Relaxed structures: ScVO4

In ScVO4, one Sc atom in 10 was replaced by Ni or Zn. All runs used one cell of 60 atoms, in which the atoms and the lattice relaxed.

Ni substituting for Sc in ScVO4 (I41/a), 1 in 10, spin-polarized, relaxed in r2SCAN:
{"group": "C2", "cell": {"a": 15.052, "b": 10.66, "c": 10.708, "beta": 133.65}, "sites": [["Ni", "2b", 0, 0.7783, 0.5], ["O", "4c", 0.0205, 0.9197, 0.3909], ["O", "4c", 0.0208, 0.831, 0.8885], ["O", "4c", 0.0262, 0.6745, 0.3528], ["O", "4c", 0.0281, 0.0798, 0.8438], ["O", "4c", 0.0688, 0.5814, 0.9509], ["O", "4c", 0.0718, 0.1691, 0.4557], ["O", "4c", 0.0791, 0.4179, 0.4049], ["O", "4c", 0.0796, 0.3329, 0.9087], ["O", "4c", 0.1205, 0.3327, 0.6894], ["O", "4c", 0.1226, 0.4157, 0.1881], ["O", "4c", 0.1291, 0.1716, 0.1423], ["O", "4c", 0.1348, 0.5743, 0.6497], ["O", "4c", 0.1696, 0.6671, 0.2575], ["O", "4c", 0.1724, 0.8358, 0.6977], ["O", "4c", 0.1741, 0.0833, 0.759], ["O", "4c", 0.1763, 0.9147, 0.2039], ["O", "4c", 0.2201, 0.835, 0.4896], ["O", "4c", 0.2219, 0.9185, 0.9915], ["O", "4c", 0.2266, 0.0824, 0.44], ["O", "4c", 0.2275, 0.6727, 0.9409], ["Sc", "2a", 0, 0.9968, 0], ["Sc", "4c", 0.0978, 0.5005, 0.7941], ["Sc", "4c", 0.1004, 0.2515, 0.2997], ["Sc", "4c", 0.1984, 0.7512, 0.1007], ["Sc", "4c", 0.2005, 0.0021, 0.5984], ["V", "2a", 0, 0.4954, 0], ["V", "2b", 0, 0.2546, 0.5], ["V", "4c", 0.0981, 0.7537, 0.3039], ["V", "4c", 0.1021, 0.9961, 0.8021], ["V", "4c", 0.2021, 0.4908, 0.6021], ["V", "4c", 0.2021, 0.26, 0.1031]]}

Ni substituting for Sc in ScVO4 (I41/a), 1 in 10, spin-polarized, relaxed in PBEsol (doubtful):
{"group": "C2", "cell": {"a": 14.741, "b": 10.626, "c": 10.555, "beta": 132.09}, "sites": [["Ni", "2b", 0, 0.802, 0.5], ["O", "4c", 0.0249, 0.924, 0.3939], ["O", "4c", 0.0272, 0.6786, 0.3556], ["O", "4c", 0.0272, 0.8317, 0.8906], ["O", "4c", 0.0298, 0.078, 0.8442], ["O", "4c", 0.0666, 0.5782, 0.9507], ["O", "4c", 0.0718, 0.1706, 0.4573], ["O", "4c", 0.0733, 0.3331, 0.9064], ["O", "4c", 0.0751, 0.4169, 0.4023], ["O", "4c", 0.1252, 0.3327, 0.6929], ["O", "4c", 0.1294, 0.171, 0.1412], ["O", "4c", 0.1303, 0.4121, 0.191], ["O", "4c", 0.1395, 0.5692, 0.6538], ["O", "4c", 0.1654, 0.8365, 0.6938], ["O", "4c", 0.1688, 0.6668, 0.2599], ["O", "4c", 0.1702, 0.9104, 0.2012], ["O", "4c", 0.1765, 0.0827, 0.7629], ["O", "4c", 0.2242, 0.8376, 0.4921], ["O", "4c", 0.2246, 0.0815, 0.4365], ["O", "4c", 0.2274, 0.6746, 0.9393], ["O", "4c", 0.2289, 0.9173, 0.9962], ["Sc", "2a", 0, 0.993, 0], ["Sc", "4c", 0.0965, 0.4991, 0.7924], ["Sc", "4c", 0.1018, 0.252, 0.3012], ["Sc", "4c", 0.1984, 0.7513, 0.1017], ["Sc", "4c", 0.2023, 0.0033, 0.5997], ["V", "2a", 0, 0.4851, 0], ["V", "2b", 0, 0.2614, 0.5], ["V", "4c", 0.0975, 0.7599, 0.3046], ["V", "4c", 0.1055, 0.9905, 0.806], ["V", "4c", 0.2012, 0.2655, 0.1031], ["V", "4c", 0.2041, 0.4828, 0.6028]]}

Ni substituting for Sc in ScVO4 (I41/a), 1 in 10, spin-polarized, relaxed in r2SCAN+rVV10:
{"group": "C2", "cell": {"a": 15.014, "b": 10.573, "c": 10.693, "beta": 133.6}, "sites": [["Ni", "2b", 0, 0.7715, 0.5], ["O", "4c", 0.0209, 0.8322, 0.889], ["O", "4c", 0.021, 0.917, 0.3915], ["O", "4c", 0.0261, 0.6724, 0.3508], ["O", "4c", 0.0278, 0.0802, 0.8425], ["O", "4c", 0.069, 0.5821, 0.9518], ["O", "4c", 0.0717, 0.1686, 0.4561], ["O", "4c", 0.0791, 0.4176, 0.4058], ["O", "4c", 0.0792, 0.3336, 0.9087], ["O", "4c", 0.1208, 0.3344, 0.6897], ["O", "4c", 0.1231, 0.4151, 0.1888], ["O", "4c", 0.1285, 0.1704, 0.1418], ["O", "4c", 0.1328, 0.5788, 0.6476], ["O", "4c", 0.17, 0.6672, 0.2575], ["O", "4c", 0.1726, 0.836, 0.6994], ["O", "4c", 0.1736, 0.0835, 0.7586], ["O", "4c", 0.1772, 0.9158, 0.205], ["O", "4c", 0.2205, 0.8351, 0.4903], ["O", "4c", 0.2222, 0.9177, 0.9918], ["O", "4c", 0.2269, 0.0832, 0.4407], ["O", "4c", 0.2277, 0.6715, 0.9416], ["Sc", "2a", 0, 0.9979, 0], ["Sc", "4c", 0.0982, 0.5012, 0.7951], ["Sc", "4c", 0.1002, 0.2512, 0.2997], ["Sc", "4c", 0.1987, 0.7513, 0.1008], ["Sc", "4c", 0.2001, 0.0015, 0.5985], ["V", "2a", 0, 0.4946, 0], ["V", "2b", 0, 0.2557, 0.5], ["V", "4c", 0.0983, 0.7543, 0.3035], ["V", "4c", 0.1016, 0.9946, 0.8011], ["V", "4c", 0.2012, 0.4926, 0.6015], ["V", "4c", 0.2019, 0.2596, 0.1028]]}

Zn substituting for Sc in ScVO4 (I41/a), 1 in 10, spin-polarized, relaxed in r2SCAN:
{"group": "I-4", "cell": {"a": 10.835, "c": 10.642}, "sites": [["O", "8g", 0.0164, 0.3684, 0.0797], ["O", "8g", 0.0173, 0.8719, 0.1685], ["O", "8g", 0.0286, 0.3169, 0.3339], ["O", "8g", 0.0288, 0.8182, 0.9161], ["O", "8g", 0.0712, 0.3828, 0.8324], ["O", "8g", 0.0721, 0.8833, 0.4174], ["O", "8g", 0.0823, 0.3272, 0.5832], ["O", "8g", 0.0844, 0.8284, 0.6668], ["O", "8g", 0.2169, 0.7734, 0.0821], ["O", "8g", 0.2174, 0.2732, 0.1675], ["Sc", "2a", 0, 0, 0], ["Sc", "8g", 0.0994, 0.1992, 0.7501], ["Sc", "8g", 0.1002, 0.6991, 0.4996], ["V", "2b", 0, 0, 0.5], ["V", "2d", 0, 0.5, 0.75], ["V", "8g", 0.0994, 0.2019, 0.2504], ["V", "8g", 0.1005, 0.7003, 0.9987], ["Zn", "2c", 0, 0.5, 0.25]]}

Zn substituting for Sc in ScVO4 (I41/a), 1 in 10, spin-polarized, relaxed in PBEsol:
{"group": "I-4", "cell": {"a": 10.802, "c": 10.57}, "sites": [["O", "8g", 0.0169, 0.3686, 0.0809], ["O", "8g", 0.0174, 0.8724, 0.1678], ["O", "8g", 0.0284, 0.8184, 0.9154], ["O", "8g", 0.0285, 0.3168, 0.335], ["O", "8g", 0.0715, 0.3825, 0.8332], ["O", "8g", 0.0726, 0.8832, 0.4167], ["O", "8g", 0.082, 0.3271, 0.584], ["O", "8g", 0.0843, 0.8279, 0.666], ["O", "8g", 0.2169, 0.7737, 0.083], ["O", "8g", 0.2178, 0.2734, 0.1666], ["Sc", "2a", 0, 0, 0], ["Sc", "8g", 0.0994, 0.1992, 0.75], ["Sc", "8g", 0.1003, 0.6993, 0.4996], ["V", "2b", 0, 0, 0.5], ["V", "2d", 0, 0.5, 0.75], ["V", "8g", 0.0997, 0.2019, 0.2504], ["V", "8g", 0.1004, 0.7002, 0.9988], ["Zn", "2c", 0, 0.5, 0.25]]}

Zn substituting for Sc in ScVO4 (I41/a), 1 in 10, spin-polarized, relaxed in r2SCAN+rVV10:
{"group": "I-4", "cell": {"a": 10.811, "c": 10.589}, "sites": [["O", "8g", 0.0166, 0.3686, 0.0806], ["O", "8g", 0.0174, 0.8719, 0.168], ["O", "8g", 0.0287, 0.3172, 0.3343], ["O", "8g", 0.0288, 0.8183, 0.9158], ["O", "8g", 0.0712, 0.3826, 0.8329], ["O", "8g", 0.0719, 0.8831, 0.4169], ["O", "8g", 0.0821, 0.3274, 0.5836], ["O", "8g", 0.0842, 0.8285, 0.6663], ["O", "8g", 0.2171, 0.7732, 0.0827], ["O", "8g", 0.2176, 0.2731, 0.167], ["Sc", "2a", 0, 0, 0], ["Sc", "8g", 0.0994, 0.1992, 0.7501], ["Sc", "8g", 0.1002, 0.6991, 0.4996], ["V", "2b", 0, 0, 0.5], ["V", "2d", 0, 0.5, 0.75], ["V", "8g", 0.0994, 0.2019, 0.2505], ["V", "8g", 0.1004, 0.7002, 0.9989], ["Zn", "2c", 0, 0.5, 0.25]]}

Zn substituting for Sc in ScVO4 (I41/a), 1 in 10, spin-polarized, relaxed in HSE06:
{"group": "I-4", "cell": {"a": 10.807, "c": 10.675}, "sites": [["O", "8g", 0.0152, 0.3684, 0.0778], ["O", "8g", 0.0164, 0.872, 0.1696], ["O", "8g", 0.0285, 0.3149, 0.3338], ["O", "8g", 0.0287, 0.8176, 0.9165], ["O", "8g", 0.0714, 0.3837, 0.8315], ["O", "8g", 0.0724, 0.8845, 0.4183], ["O", "8g", 0.0833, 0.3269, 0.5829], ["O", "8g", 0.085, 0.8281, 0.6674], ["O", "8g", 0.2161, 0.7737, 0.0807], ["O", "8g", 0.2163, 0.2737, 0.1687], ["Sc", "2a", 0, 0, 0], ["Sc", "8g", 0.0998, 0.199, 0.7504], ["Sc", "8g", 0.1004, 0.6988, 0.4996], ["V", "2b", 0, 0, 0.5], ["V", "2d", 0, 0.5, 0.75], ["V", "8g", 0.0995, 0.2016, 0.2506], ["V", "8g", 0.1006, 0.7006, 0.9981], ["Zn", "2c", 0, 0.5, 0.25]]}
